Relaxed structures: Cu3In2AlO6

One point defect at a time was put into Cu3In2AlO6: Al vacancy; Cu-on-Al antisite. The perfect cell has 48 atoms. Its lattice was held, and the atoms relaxed.

A neutral Al vacancy in Cu3In2AlO6 (P-3m1), 48-atom cell, spin-polarized, relaxed in PBEsol (VASP):
{"group": "P-3m1", "cell": {"a": 6.3, "c": 17.336}, "sites": [["Al", "3f", 0, 0.5, 0.5], ["Cu", "1a", 0, 0, 0], ["Cu", "2d", "1/3", "2/3", 0.3397], ["Cu", "3e", 0, 0.5, 0], ["Cu", "6i", 0.1868, 0.3737, 0.6555], ["In", "2d", "1/3", "2/3", 0.8297], ["In", "6i", 0.1661, 0.3322, 0.1718], ["O", "2c", 0, 0, 0.1058], ["O", "2d", "1/3", "2/3", 0.235], ["O", "2d", "1/3", "2/3", 0.4419], ["O", "6i", 0.0007, 0.5003, 0.1055], ["O", "6i", 0.1676, 0.3352, 0.7617], ["O", "6i", 0.1903, 0.3806, 0.5532]]}

A neutral Cu-on-Al antisite in Cu3In2AlO6 (P-3m1), 48-atom cell, spin-polarized, relaxed in PBEsol (VASP):
{"group": "P-3m1", "cell": {"a": 6.3, "c": 17.336}, "sites": [["Al", "3f", 0, 0.5, 0.5], ["Cu", "1a", 0, 0, 0], ["Cu", "1b", 0, 0, 0.5], ["Cu", "2d", "1/3", "2/3", 0.3414], ["Cu", "3e", 0, 0.5, 0], ["Cu", "6i", 0.1769, 0.3538, 0.656], ["In", "2d", "1/3", "2/3", 0.829], ["In", "6i", 0.1664, 0.3328, 0.1718], ["O", "2c", 0, 0, 0.1057], ["O", "2d", "1/3", "2/3", 0.2363], ["O", "2d", "1/3", "2/3", 0.4453], ["O", "6i", 0.0003, 0.5002, 0.1056], ["O", "6i", 0.1672, 0.3343, 0.7621], ["O", "6i", 0.1781, 0.3562, 0.5514]]}
